Relaxed structures: BaSrPb2Se4

In BaSrPb2Se4, every Se atom was replaced by S or Te. Each began in the structure of BaSrPb2Se4, and the atoms and the lattice relaxed within its symmetry.

BaSrPb2Se4 (P2/m), relaxed in SOGGA (VASP):
{"group": "P2/m", "cell": {"a": 7.625, "b": 4.401, "c": 7.634, "beta": 109.41}, "sites": [["Ba", "1a", 0, 0, 0], ["Pb", "1f", 0, 0.5, 0.5], ["Pb", "1g", 0.5, 0, 0.5], ["Se", "2m", 0.2543, 0, 0.7449], ["Se", "2n", 0.2593, 0.5, 0.259], ["Sr", "1e", 0.5, 0.5, 0]]}

BaSrPb2Se4 (P2/m), relaxed in HSE06 (VASP):
{"group": "P2/m", "cell": {"a": 7.742, "b": 4.47, "c": 7.744, "beta": 109.45}, "sites": [["Ba", "1a", 0, 0, 0], ["Pb", "1e", 0.5, 0.5, 0], ["Pb", "1g", 0.5, 0, 0.5], ["Se", "2m", 0.2551, 0, 0.7457], ["Se", "2n", 0.2591, 0.5, 0.2593], ["Sr", "1f", 0, 0.5, 0.5]]}

BaSrPb2S4 (P2/m), relaxed in PBEsol (VASP):
{"group": "P2/m", "cell": {"a": 7.389, "b": 4.271, "c": 7.403, "beta": 109.46}, "sites": [["Ba", "1a", 0, 0, 0], ["Pb", "1e", 0.5, 0.5, 0], ["Pb", "1g", 0.5, 0, 0.5], ["S", "2m", 0.2524, 0, 0.7444], ["S", "2n", 0.2566, 0.5, 0.2589], ["Sr", "1f", 0, 0.5, 0.5]]}

BaSrPb2S4 (P2/m), relaxed in LDA (GPAW):
{"group": "P2/m", "cell": {"a": 7.325, "b": 4.231, "c": 7.333, "beta": 109.45}, "sites": [["Ba", "1a", 0, 0, 0], ["Pb", "1e", 0.5, 0.5, 0], ["Pb", "1g", 0.5, 0, 0.5], ["S", "2m", 0.253, 0, 0.7436], ["S", "2n", 0.2578, 0.5, 0.2603], ["Sr", "1f", 0, 0.5, 0.5]]}

BaSrPb2S4 (P2/m), relaxed in HSE06 (VASP):
{"group": "P2/m", "cell": {"a": 7.472, "b": 4.317, "c": 7.481, "beta": 109.46}, "sites": [["Ba", "1a", 0, 0, 0], ["Pb", "1e", 0.5, 0.5, 0], ["Pb", "1g", 0.5, 0, 0.5], ["S", "2m", 0.2529, 0, 0.7447], ["S", "2n", 0.2573, 0.5, 0.259], ["Sr", "1f", 0, 0.5, 0.5]]}

BaSrPb2Te4 (P2/m), relaxed in PBEsol (VASP):
{"group": "P2/m", "cell": {"a": 8.103, "b": 4.678, "c": 8.133, "beta": 109.37}, "sites": [["Ba", "1a", 0, 0, 0], ["Pb", "1f", 0, 0.5, 0.5], ["Pb", "1g", 0.5, 0, 0.5], ["Sr", "1e", 0.5, 0.5, 0], ["Te", "2m", 0.2526, 0, 0.7401], ["Te", "2n", 0.2605, 0.5, 0.2634]]}

BaSrPb2Te4 (P2/m), relaxed in LDA (GPAW):
{"group": "P2/m", "cell": {"a": 8.007, "b": 4.622, "c": 8.053, "beta": 109.32}, "sites": [["Ba", "1a", 0, 0, 0], ["Pb", "1f", 0, 0.5, 0.5], ["Pb", "1g", 0.5, 0, 0.5], ["Sr", "1e", 0.5, 0.5, 0], ["Te", "2m", 0.2532, 0, 0.7397], ["Te", "2n", 0.2615, 0.5, 0.2642]]}

BaSrPb2Te4 (P2/m), relaxed in SOGGA (VASP):
{"group": "P2/m", "cell": {"a": 8.06, "b": 4.652, "c": 8.105, "beta": 109.32}, "sites": [["Ba", "1a", 0, 0, 0], ["Pb", "1f", 0, 0.5, 0.5], ["Pb", "1g", 0.5, 0, 0.5], ["Sr", "1e", 0.5, 0.5, 0], ["Te", "2m", 0.2523, 0, 0.7394], ["Te", "2n", 0.2607, 0.5, 0.2641]]}

BaSrPb2Te4 (P2/m), relaxed in HSE06 (VASP):
{"group": "P2/m", "cell": {"a": 8.207, "b": 4.738, "c": 8.224, "beta": 109.4}, "sites": [["Ba", "1a", 0, 0, 0], ["Pb", "1f", 0, 0.5, 0.5], ["Pb", "1g", 0.5, 0, 0.5], ["Sr", "1e", 0.5, 0.5, 0], ["Te", "2m", 0.2525, 0, 0.7399], ["Te", "2n", 0.2606, 0.5, 0.2638]]}

BaSrPb2S4 (P2/m), held on the lattice of BaSrPb2Se4, relaxed in r2SCAN (VASP):
{"group": "P2/m", "cell": {"a": 7.747, "b": 4.479, "c": 7.763, "beta": 109.47}, "sites": [["Ba", "1a", 0, 0, 0], ["Pb", "1e", 0.5, 0.5, 0], ["Pb", "1g", 0.5, 0, 0.5], ["S", "2m", 0.2528, 0, 0.7447], ["S", "2n", 0.257, 0.5, 0.2589], ["Sr", "1f", 0, 0.5, 0.5]]}

BaSrPb2S4 (P2/m), held on the lattice of BaSrPb2Se4, relaxed in PBEsol (VASP):
{"group": "P2/m", "cell": {"a": 7.658, "b": 4.421, "c": 7.66, "beta": 109.44}, "sites": [["Ba", "1a", 0, 0, 0], ["Pb", "1e", 0.5, 0.5, 0], ["Pb", "1g", 0.5, 0, 0.5], ["S", "2m", 0.2528, 0, 0.7451], ["S", "2n", 0.2566, 0.5, 0.2583], ["Sr", "1f", 0, 0.5, 0.5]]}

BaSrPb2S4 (P2/m), held on the lattice of BaSrPb2Se4, relaxed in LDA (GPAW):
{"group": "P2/m", "cell": {"a": 7.579, "b": 4.374, "c": 7.586, "beta": 109.42}, "sites": [["Ba", "1a", 0, 0, 0], ["Pb", "1f", 0, 0.5, 0.5], ["Pb", "1g", 0.5, 0, 0.5], ["S", "2m", 0.2556, 0, 0.7466], ["S", "2n", 0.2596, 0.5, 0.2577], ["Sr", "1e", 0.5, 0.5, 0]]}

BaSrPb2S4 (P2/m), held on the lattice of BaSrPb2Se4, relaxed in HSE06 (VASP):
{"group": "P2/m", "cell": {"a": 7.742, "b": 4.47, "c": 7.744, "beta": 109.45}, "sites": [["Ba", "1a", 0, 0, 0], ["Pb", "1e", 0.5, 0.5, 0], ["Pb", "1g", 0.5, 0, 0.5], ["S", "2m", 0.2532, 0, 0.7453], ["S", "2n", 0.2572, 0.5, 0.2584], ["Sr", "1f", 0, 0.5, 0.5]]}
